Relaxed structures: MoAs

One point defect at a time was put into MoAs: As vacancy; Mo vacancy (site 1 of 2); Mo vacancy (site 2 of 2). The perfect cell has 32 atoms. Its lattice was held, and the atoms relaxed.

MoAs (P63/mmc), relaxed in r2SCAN (VASP):
{"group": "P6_3/mmc", "cell": {"a": 3.35, "c": 13.327}, "sites": [["As", "4f", "1/3", "2/3", 0.6257], ["Mo", "2a", 0, 0, 0], ["Mo", "2b", 0, 0, 0.25]]}

A neutral As vacancy in MoAs (P63/mmc), 32-atom cell, relaxed in r2SCAN (VASP):
{"group": "P3m1", "cell": {"a": 6.7, "c": 13.327}, "sites": [["As", "1a", 0, 0, 0.1307], ["As", "1c", "2/3", "1/3", 0.6244], ["As", "1c", "2/3", "1/3", 0.8764], ["As", "3d", 0.1645, 0.3291, 0.6229], ["As", "3d", 0.1674, 0.3348, 0.874], ["As", "3d", 0.5008, 0.0016, 0.3733], ["As", "3d", 0.5027, 0.0055, 0.1274], ["Mo", "1b", "1/3", "2/3", 0.0006], ["Mo", "1b", "1/3", "2/3", 0.2494], ["Mo", "1b", "1/3", "2/3", 0.4997], ["Mo", "1b", "1/3", "2/3", 0.7488], ["Mo", "3d", 0.3248, 0.1624, 0.0001], ["Mo", "3d", 0.3283, 0.1641, 0.2492], ["Mo", "3d", 0.3332, 0.1666, 0.7502], ["Mo", "3d", 0.3517, 0.1759, 0.5015]]}

A neutral As vacancy in MoAs (P63/mmc), 32-atom cell, relaxed in PBEsol (VASP):
{"group": "P3m1", "cell": {"a": 6.624, "c": 13.346}, "sites": [["As", "1a", 0, 0, 0.1287], ["As", "1c", "2/3", "1/3", 0.6233], ["As", "1c", "2/3", "1/3", 0.8758], ["As", "3d", 0.1647, 0.3294, 0.6232], ["As", "3d", 0.1674, 0.3348, 0.8742], ["As", "3d", 0.5012, 0.0025, 0.3731], ["As", "3d", 0.503, 0.006, 0.1282], ["Mo", "1b", "1/3", "2/3", 0.001], ["Mo", "1b", "1/3", "2/3", 0.2496], ["Mo", "1b", "1/3", "2/3", 0.4993], ["Mo", "1b", "1/3", "2/3", 0.7488], ["Mo", "3d", 0.3243, 0.1621, 0.25], ["Mo", "3d", 0.3281, 0.1641, 0.0001], ["Mo", "3d", 0.3339, 0.167, 0.7501], ["Mo", "3d", 0.3466, 0.1733, 0.5008]]}

A neutral Mo vacancy (site 1 of 2) in MoAs (P63/mmc), 32-atom cell, relaxed in r2SCAN (VASP):
{"group": "P-6m2", "cell": {"a": 6.7, "c": 13.327}, "sites": [["As", "2h", "1/3", "2/3", 0.3742], ["As", "2i", "2/3", "1/3", 0.1198], ["As", "6n", 0.1615, 0.3231, 0.1223], ["As", "6n", 0.3347, 0.1674, 0.3757], ["Mo", "1b", 0, 0, 0.5], ["Mo", "2g", 0, 0, 0.2469], ["Mo", "3j", 0.0021, 0.5011, 0], ["Mo", "3k", 0.0007, 0.5004, 0.5], ["Mo", "6n", 0.5017, 0.0033, 0.249]]}

A neutral Mo vacancy (site 1 of 2) in MoAs (P63/mmc), 32-atom cell, relaxed in PBEsol (VASP):
{"group": "P-6m2", "cell": {"a": 6.624, "c": 13.346}, "sites": [["As", "2h", "1/3", "2/3", 0.3759], ["As", "2i", "2/3", "1/3", 0.1221], ["As", "6n", 0.1596, 0.3193, 0.1207], ["As", "6n", 0.3351, 0.1676, 0.3749], ["Mo", "1b", 0, 0, 0.5], ["Mo", "2g", 0, 0, 0.2483], ["Mo", "3j", 0.0006, 0.5003, 0], ["Mo", "3k", 0.5005, 0.0011, 0.5], ["Mo", "6n", 0.006, 0.503, 0.2487]]}

A neutral Mo vacancy (site 2 of 2) in MoAs (P63/mmc), 32-atom cell, relaxed in r2SCAN (VASP):
{"group": "P-3m1", "cell": {"a": 6.7, "c": 13.327}, "sites": [["As", "2d", "1/3", "2/3", 0.6257], ["As", "2d", "1/3", "2/3", 0.8727], ["As", "6i", 0.1622, 0.3244, 0.3784], ["As", "6i", 0.1671, 0.3342, 0.1265], ["Mo", "1a", 0, 0, 0], ["Mo", "2c", 0, 0, 0.2529], ["Mo", "3e", 0, 0.5, 0], ["Mo", "3f", 0, 0.5, 0.5], ["Mo", "6i", 0.0056, 0.5028, 0.2515]]}

A neutral Mo vacancy (site 2 of 2) in MoAs (P63/mmc), 32-atom cell, relaxed in PBEsol (VASP):
{"group": "P-3m1", "cell": {"a": 6.624, "c": 13.346}, "sites": [["As", "2d", "1/3", "2/3", 0.6259], ["As", "2d", "1/3", "2/3", 0.8723], ["As", "6i", 0.1611, 0.3221, 0.3791], ["As", "6i", 0.1671, 0.3342, 0.1264], ["Mo", "1a", 0, 0, 0], ["Mo", "2c", 0, 0, 0.2524], ["Mo", "3e", 0, 0.5, 0], ["Mo", "3f", 0, 0.5, 0.5], ["Mo", "6i", 0.0065, 0.5032, 0.2519]]}
